Relaxed structures: ScTiNi4Al2

In ScTiNi4Al2, one Al atom in 8 (14-fold site) was replaced by Si, Cd or In. All runs used one cell of 32 atoms, in which the atoms and the lattice relaxed.

Si substituting for Al (14-fold site) in ScTiNi4Al2 (P4/mmm), 1 in 8, relaxed in r2SCAN:
{"group": "I4/mmm", "cell": {"a": 8.351, "c": 11.867}, "sites": [["Al", "2a", 0, 0, 0], ["Al", "4c", 0, 0.5, 0], ["Al", "8f", 0.25, 0.25, 0.25], ["Ni", "16n", 0, 0.2463, 0.3691], ["Ni", "16n", 0, 0.25, 0.1338], ["Sc", "8h", 0.2498, 0.2498, 0.5], ["Si", "2b", 0, 0, 0.5], ["Ti", "4d", 0, 0.5, 0.25], ["Ti", "4e", 0, 0, 0.2504]]}

Si substituting for Al (14-fold site) in ScTiNi4Al2 (P4/mmm), 1 in 8, relaxed in PBEsol:
{"group": "I4/mmm", "cell": {"a": 8.324, "c": 11.811}, "sites": [["Al", "2a", 0, 0, 0], ["Al", "4c", 0, 0.5, 0], ["Al", "8f", 0.25, 0.25, 0.25], ["Ni", "16n", 0, 0.2461, 0.3695], ["Ni", "16n", 0, 0.2501, 0.1335], ["Sc", "8h", 0.2499, 0.2499, 0.5], ["Si", "2b", 0, 0, 0.5], ["Ti", "4d", 0, 0.5, 0.25], ["Ti", "4e", 0, 0, 0.2504]]}

Si substituting for Al (14-fold site) in ScTiNi4Al2 (P4/mmm), 1 in 8, relaxed in HSE06:
{"group": "I4/mmm", "cell": {"a": 8.33, "c": 11.957}, "sites": [["Al", "2a", 0, 0, 0], ["Al", "4c", 0, 0.5, 0], ["Al", "8f", 0.25, 0.25, 0.25], ["Ni", "16n", 0, 0.2475, 0.3682], ["Ni", "16n", 0, 0.2493, 0.1352], ["Sc", "8h", 0.2497, 0.2497, 0.5], ["Si", "2b", 0, 0, 0.5], ["Ti", "4d", 0, 0.5, 0.25], ["Ti", "4e", 0, 0, 0.2512]]}

Cd substituting for Al (14-fold site) in ScTiNi4Al2 (P4/mmm), 1 in 8, relaxed in r2SCAN:
{"group": "I4/mmm", "cell": {"a": 8.389, "c": 11.99}, "sites": [["Al", "2a", 0, 0, 0], ["Al", "4c", 0, 0.5, 0], ["Al", "8f", 0.25, 0.25, 0.25], ["Cd", "2b", 0, 0, 0.5], ["Ni", "16n", 0, 0.2484, 0.1315], ["Ni", "16n", 0, 0.2585, 0.3616], ["Sc", "8h", 0.2488, 0.2488, 0.5], ["Ti", "4d", 0, 0.5, 0.25], ["Ti", "4e", 0, 0, 0.2494]]}

Cd substituting for Al (14-fold site) in ScTiNi4Al2 (P4/mmm), 1 in 8, relaxed in PBEsol:
{"group": "I4/mmm", "cell": {"a": 8.359, "c": 11.929}, "sites": [["Al", "2a", 0, 0, 0], ["Al", "4c", 0, 0.5, 0], ["Al", "8f", 0.25, 0.25, 0.25], ["Cd", "2b", 0, 0, 0.5], ["Ni", "16n", 0, 0.2484, 0.1315], ["Ni", "16n", 0, 0.2582, 0.3622], ["Sc", "8h", 0.2488, 0.2488, 0.5], ["Ti", "4d", 0, 0.5, 0.25], ["Ti", "4e", 0, 0, 0.2498]]}

Cd substituting for Al (14-fold site) in ScTiNi4Al2 (P4/mmm), 1 in 8, relaxed in HSE06:
{"group": "I4/mmm", "cell": {"a": 8.379, "c": 12.052}, "sites": [["Al", "2a", 0, 0, 0], ["Al", "4c", 0, 0.5, 0], ["Al", "8f", 0.25, 0.25, 0.25], ["Cd", "2b", 0, 0, 0.5], ["Ni", "16n", 0, 0.2483, 0.1319], ["Ni", "16n", 0, 0.2584, 0.3601], ["Sc", "8h", 0.2488, 0.2488, 0.5], ["Ti", "4d", 0, 0.5, 0.25], ["Ti", "4e", 0, 0, 0.2486]]}

In substituting for Al (14-fold site) in ScTiNi4Al2 (P4/mmm), 1 in 8, relaxed in r2SCAN:
{"group": "I4/mmm", "cell": {"a": 8.401, "c": 11.986}, "sites": [["Al", "2a", 0, 0, 0], ["Al", "4c", 0, 0.5, 0], ["Al", "8f", 0.25, 0.25, 0.25], ["In", "2b", 0, 0, 0.5], ["Ni", "16n", 0, 0.2481, 0.1329], ["Ni", "16n", 0, 0.2582, 0.3627], ["Sc", "8h", 0.2488, 0.2488, 0], ["Ti", "4d", 0, 0.5, 0.25], ["Ti", "4e", 0, 0, 0.2495]]}

In substituting for Al (14-fold site) in ScTiNi4Al2 (P4/mmm), 1 in 8, relaxed in PBEsol:
{"group": "I4/mmm", "cell": {"a": 8.372, "c": 11.925}, "sites": [["Al", "2a", 0, 0, 0], ["Al", "4c", 0, 0.5, 0], ["Al", "8f", 0.25, 0.25, 0.25], ["In", "2b", 0, 0, 0.5], ["Ni", "16n", 0, 0.2483, 0.1327], ["Ni", "16n", 0, 0.2579, 0.3632], ["Sc", "8h", 0.2489, 0.2489, 0], ["Ti", "4d", 0, 0.5, 0.25], ["Ti", "4e", 0, 0, 0.2496]]}

In substituting for Al (14-fold site) in ScTiNi4Al2 (P4/mmm), 1 in 8, relaxed in HSE06:
{"group": "I4/mmm", "cell": {"a": 8.379, "c": 12.073}, "sites": [["Al", "2a", 0, 0, 0], ["Al", "4c", 0, 0.5, 0], ["Al", "8f", 0.25, 0.25, 0.25], ["In", "2b", 0, 0, 0.5], ["Ni", "16n", 0, 0.2466, 0.1342], ["Ni", "16n", 0, 0.2592, 0.3622], ["Sc", "8h", 0.2482, 0.2482, 0], ["Ti", "4d", 0, 0.5, 0.25], ["Ti", "4e", 0, 0, 0.2506]]}
